Relaxed structures: La4Ni6Au2SiGe7

Biaxial strain was applied to La4Ni6Au2SiGe7 in the (001) plane. Positive strain is tensile. The atoms and the rest of the lattice relaxed, so that the only stress is the imposed one.

La4Ni6Au2SiGe7 (I-42m), -1% biaxial strain in the (001) plane, relaxed in r2SCAN:
{"group": "I-42m", "cell": {"a": 5.936, "c": 20.007}, "sites": [["Au", "4e", 0, 0, 0.2502], ["Ge", "2b", 0, 0, 0.5], ["Ge", "4c", 0, 0.5, 0], ["Ge", "8i", 0.2495, 0.2495, 0.8223], ["La", "8i", 0.2499, 0.2499, 0.1208], ["Ni", "4d", 0, 0.5, 0.25], ["Ni", "8i", 0.2448, 0.2448, 0.9427], ["Si", "2a", 0, 0, 0]]}

La4Ni6Au2SiGe7 (I-42m), -1% biaxial strain in the (001) plane, relaxed in PBEsol:
{"group": "I-42m", "cell": {"a": 5.884, "c": 19.853}, "sites": [["Au", "4e", 0, 0, 0.2502], ["Ge", "2b", 0, 0, 0.5], ["Ge", "4c", 0, 0.5, 0], ["Ge", "8i", 0.2496, 0.2496, 0.8226], ["La", "8i", 0.2499, 0.2499, 0.1208], ["Ni", "4d", 0, 0.5, 0.25], ["Ni", "8i", 0.245, 0.245, 0.9423], ["Si", "2a", 0, 0, 0]]}

La4Ni6Au2SiGe7 (I-42m), -1% biaxial strain in the (001) plane, relaxed in r2SCAN+rVV10:
{"group": "I-42m", "cell": {"a": 5.914, "c": 19.932}, "sites": [["Au", "4e", 0, 0, 0.2502], ["Ge", "2b", 0, 0, 0.5], ["Ge", "4c", 0, 0.5, 0], ["Ge", "8i", 0.2495, 0.2495, 0.8224], ["La", "8i", 0.25, 0.25, 0.121], ["Ni", "4d", 0, 0.5, 0.25], ["Ni", "8i", 0.245, 0.245, 0.9426], ["Si", "2a", 0, 0, 0]]}

La4Ni6Au2SiGe7 (I-42m), -1% biaxial strain in the (001) plane, relaxed in HSE06:
{"group": "I-42m", "cell": {"a": 5.934, "c": 19.907}, "sites": [["Au", "4e", 0, 0, 0.2502], ["Ge", "2b", 0, 0, 0.5], ["Ge", "4c", 0, 0.5, 0], ["Ge", "8i", 0.2495, 0.2495, 0.8222], ["La", "8i", 0.2499, 0.2499, 0.1212], ["Ni", "4d", 0, 0.5, 0.25], ["Ni", "8i", 0.2448, 0.2448, 0.9439], ["Si", "2a", 0, 0, 0]]}

La4Ni6Au2SiGe7 (I-42m), +1% biaxial strain in the (001) plane, relaxed in r2SCAN:
{"group": "I-42m", "cell": {"a": 6.056, "c": 19.605}, "sites": [["Au", "4e", 0, 0, 0.2503], ["Ge", "2b", 0, 0, 0.5], ["Ge", "4c", 0, 0.5, 0], ["Ge", "8i", 0.2495, 0.2495, 0.8219], ["La", "8i", 0.2498, 0.2498, 0.1218], ["Ni", "4d", 0, 0.5, 0.25], ["Ni", "8i", 0.2445, 0.2445, 0.9442], ["Si", "2a", 0, 0, 0]]}

La4Ni6Au2SiGe7 (I-42m), +1% biaxial strain in the (001) plane, relaxed in PBEsol:
{"group": "I-42m", "cell": {"a": 6.003, "c": 19.432}, "sites": [["Au", "4e", 0, 0, 0.2503], ["Ge", "2b", 0, 0, 0.5], ["Ge", "4c", 0, 0.5, 0], ["Ge", "8i", 0.2496, 0.2496, 0.8222], ["La", "8i", 0.2497, 0.2497, 0.1217], ["Ni", "4d", 0, 0.5, 0.25], ["Ni", "8i", 0.2449, 0.2449, 0.9439], ["Si", "2a", 0, 0, 0]]}

La4Ni6Au2SiGe7 (I-42m), +1% biaxial strain in the (001) plane, relaxed in r2SCAN+rVV10:
{"group": "I-42m", "cell": {"a": 6.033, "c": 19.519}, "sites": [["Au", "4e", 0, 0, 0.2503], ["Ge", "2b", 0, 0, 0.5], ["Ge", "4c", 0, 0.5, 0], ["Ge", "8i", 0.2495, 0.2495, 0.8218], ["La", "8i", 0.2498, 0.2498, 0.1219], ["Ni", "4d", 0, 0.5, 0.25], ["Ni", "8i", 0.2448, 0.2448, 0.9441], ["Si", "2a", 0, 0, 0]]}

La4Ni6Au2SiGe7 (I-42m), +1% biaxial strain in the (001) plane, relaxed in HSE06:
{"group": "I-42m", "cell": {"a": 6.054, "c": 19.522}, "sites": [["Au", "4e", 0, 0, 0.2503], ["Ge", "2b", 0, 0, 0.5], ["Ge", "4c", 0, 0.5, 0], ["Ge", "8i", 0.2495, 0.2495, 0.8219], ["La", "8i", 0.2497, 0.2497, 0.1222], ["Ni", "4d", 0, 0.5, 0.25], ["Ni", "8i", 0.2446, 0.2446, 0.9455], ["Si", "2a", 0, 0, 0]]}

La4Ni6Au2SiGe7 (I-42m), +2% biaxial strain in the (001) plane, relaxed in r2SCAN:
{"group": "I-42m", "cell": {"a": 6.116, "c": 19.417}, "sites": [["Au", "4e", 0, 0, 0.2503], ["Ge", "2b", 0, 0, 0.5], ["Ge", "4c", 0, 0.5, 0], ["Ge", "8i", 0.2494, 0.2494, 0.8217], ["La", "8i", 0.2497, 0.2497, 0.1221], ["Ni", "4d", 0, 0.5, 0.25], ["Ni", "8i", 0.2444, 0.2444, 0.945], ["Si", "2a", 0, 0, 0]]}

La4Ni6Au2SiGe7 (I-42m), +2% biaxial strain in the (001) plane, relaxed in PBEsol:
{"group": "I-42m", "cell": {"a": 6.062, "c": 19.24}, "sites": [["Au", "4e", 0, 0, 0.2503], ["Ge", "2b", 0, 0, 0.5], ["Ge", "4c", 0, 0.5, 0], ["Ge", "8i", 0.2496, 0.2496, 0.8219], ["La", "8i", 0.2496, 0.2496, 0.1221], ["Ni", "4d", 0, 0.5, 0.25], ["Ni", "8i", 0.2448, 0.2448, 0.9447], ["Si", "2a", 0, 0, 0]]}

La4Ni6Au2SiGe7 (I-42m), +2% biaxial strain in the (001) plane, relaxed in r2SCAN+rVV10:
{"group": "I-42m", "cell": {"a": 6.093, "c": 19.335}, "sites": [["Au", "4e", 0, 0, 0.2503], ["Ge", "2b", 0, 0, 0.5], ["Ge", "4c", 0, 0.5, 0], ["Ge", "8i", 0.2495, 0.2495, 0.8216], ["La", "8i", 0.2498, 0.2498, 0.1222], ["Ni", "4d", 0, 0.5, 0.25], ["Ni", "8i", 0.2446, 0.2446, 0.9449], ["Si", "2a", 0, 0, 0]]}

La4Ni6Au2SiGe7 (I-42m), +2% biaxial strain in the (001) plane, relaxed in HSE06:
{"group": "I-42m", "cell": {"a": 6.114, "c": 19.341}, "sites": [["Au", "4e", 0, 0, 0.2503], ["Ge", "2b", 0, 0, 0.5], ["Ge", "4c", 0, 0.5, 0], ["Ge", "8i", 0.2495, 0.2495, 0.8218], ["La", "8i", 0.2496, 0.2496, 0.1225], ["Ni", "4d", 0, 0.5, 0.25], ["Ni", "8i", 0.2445, 0.2445, 0.9463], ["Si", "2a", 0, 0, 0]]}

La4Ni6Au2SiGe7 (I-42m), +2% biaxial strain in the (001) plane, other dimensions held, relaxed in r2SCAN:
{"group": "I-42m", "cell": {"a": 6.116, "c": 19.802}, "sites": [["Au", "4e", 0, 0, 0.2503], ["Ge", "2b", 0, 0, 0.5], ["Ge", "4c", 0, 0.5, 0], ["Ge", "8i", 0.2494, 0.2494, 0.8216], ["La", "8i", 0.2497, 0.2497, 0.1218], ["Ni", "4d", 0, 0.5, 0.25], ["Ni", "8i", 0.2443, 0.2443, 0.9445], ["Si", "2a", 0, 0, 0]]}

La4Ni6Au2SiGe7 (I-42m), +2% biaxial strain in the (001) plane, other dimensions held, relaxed in PBEsol:
{"group": "I-42m", "cell": {"a": 6.062, "c": 19.637}, "sites": [["Au", "4e", 0, 0, 0.2503], ["Ge", "2b", 0, 0, 0.5], ["Ge", "4c", 0, 0.5, 0], ["Ge", "8i", 0.2496, 0.2496, 0.8219], ["La", "8i", 0.2496, 0.2496, 0.1218], ["Ni", "4d", 0, 0.5, 0.25], ["Ni", "8i", 0.2446, 0.2446, 0.9441], ["Si", "2a", 0, 0, 0]]}

La4Ni6Au2SiGe7 (I-42m), +2% biaxial strain in the (001) plane, other dimensions held, relaxed in r2SCAN+rVV10:
{"group": "I-42m", "cell": {"a": 6.093, "c": 19.72}, "sites": [["Au", "4e", 0, 0, 0.2503], ["Ge", "2b", 0, 0, 0.5], ["Ge", "4c", 0, 0.5, 0], ["Ge", "8i", 0.2494, 0.2494, 0.8216], ["La", "8i", 0.2498, 0.2498, 0.1219], ["Ni", "4d", 0, 0.5, 0.25], ["Ni", "8i", 0.2445, 0.2445, 0.9444], ["Si", "2a", 0, 0, 0]]}

La4Ni6Au2SiGe7 (I-42m), +2% biaxial strain in the (001) plane, other dimensions held, relaxed in HSE06:
{"group": "I-42m", "cell": {"a": 6.114, "c": 19.712}, "sites": [["Au", "4e", 0, 0, 0.2503], ["Ge", "2b", 0, 0, 0.5], ["Ge", "4c", 0, 0.5, 0], ["Ge", "8i", 0.2494, 0.2494, 0.8216], ["La", "8i", 0.2496, 0.2496, 0.1222], ["Ni", "4d", 0, 0.5, 0.25], ["Ni", "8i", 0.2443, 0.2443, 0.9459], ["Si", "2a", 0, 0, 0]]}
